Crystal record: K2InCl5 (C2)

This crystal was built from K2SbBr5 (C2) by replacing Sb by In, then replacing Br by Cl.

Method
Structure relaxed by HSE06 in our DFT code. Relaxed separately: r2SCAN (our DFT code), the hybrid CAM-B3LYP+SOC (our DFT code) and the machine-learned potential PET-MAD-S 1.6.

Computing times, on virtual CPUs of a shared AMD EPYC server
Method | k-points | One run
HSE06 (our DFT code) | 5×5×4 | 2.1 min on 4 CPUs
r2SCAN (our DFT code) | 5×5×4 | 1.8 min on 1 CPU
r2SCAN+D4 (our DFT code) | 5×5×4 | 56 s on 1 CPU
mBEEF (VASP) | 5×5×4 | not given
CAM-B3LYP+SOC (our DFT code) | 3×3×2 | 3.1 min on 6 CPUs
PET-MAD-S 1.6 | n/a | under 1 s on 1 CPU
One run is the wall time to compute the 8-atom cell from scratch, at fixed geometry with those k-points, plus any analysis of its bands, orbitals and charges, which differs between methods. Semilocal runs correct the energies, forces and stresses of CAM-B3LYP+SOC (our DFT code) for a coarse k-mesh, and a single run's time leaves them out.

CAM-B3LYP is a long-range-corrected hybrid that was made for molecules, and leaves out a solid's screening. CAM-B3LYP typically makes a semiconductor's gap 2.5 eV too wide.

Structure
data_K2InCl5
_symmetry_space_group_name_H-M 'C2'
_symmetry_Int_Tables_number 5
_cell_length_a 13.513
_cell_length_b 6.3
_cell_length_c 8.21
_cell_angle_alpha 90
_cell_angle_beta 124.26
_cell_angle_gamma 90
loop_
_atom_site_label
_atom_site_fract_x
_atom_site_fract_y
_atom_site_fract_z
K1 0.2188 0.0255 0.7586
Cl1 0 0.4382 0
Cl2 0.0339 0.9195 0.3054
Cl3 0.2229 0.0256 0.154
In1 0 0.054 0

K has 6 Cl at 3.17 to 3.23 Å; In has 5 Cl at 2.42 to 2.53 Å.

Properties
Property | Method and value
Band gap (eV) | HSE06 gives 5.01, r2SCAN gives 4.15, CAM-B3LYP+SOC gives 7.93
Formation energy (eV/atom) | HSE06 gives −1.693, r2SCAN gives −1.826, PET-MAD-S 1.6 gives −1.840
Volume per atom (Å³) | HSE06 gives 36.10, r2SCAN gives 34.84, CAM-B3LYP+SOC gives 35.93, PET-MAD-S 1.6 gives 34.55
Bulk modulus (GPa) | CAM-B3LYP+SOC gives 9, PET-MAD-S 1.6 gives 10
Harmonic-mean electron mass (m_e) | r2SCAN gives 0.729
Shear modulus (GPa) | CAM-B3LYP+SOC gives 4, PET-MAD-S 1.6 gives 3

In HSE06 the gap is indirect.

Stability
At 0 K, HSE06 finds no imaginary vibration at the zone centre, though PET-MAD-S 1.6 finds a vibration that is very soft or unstable.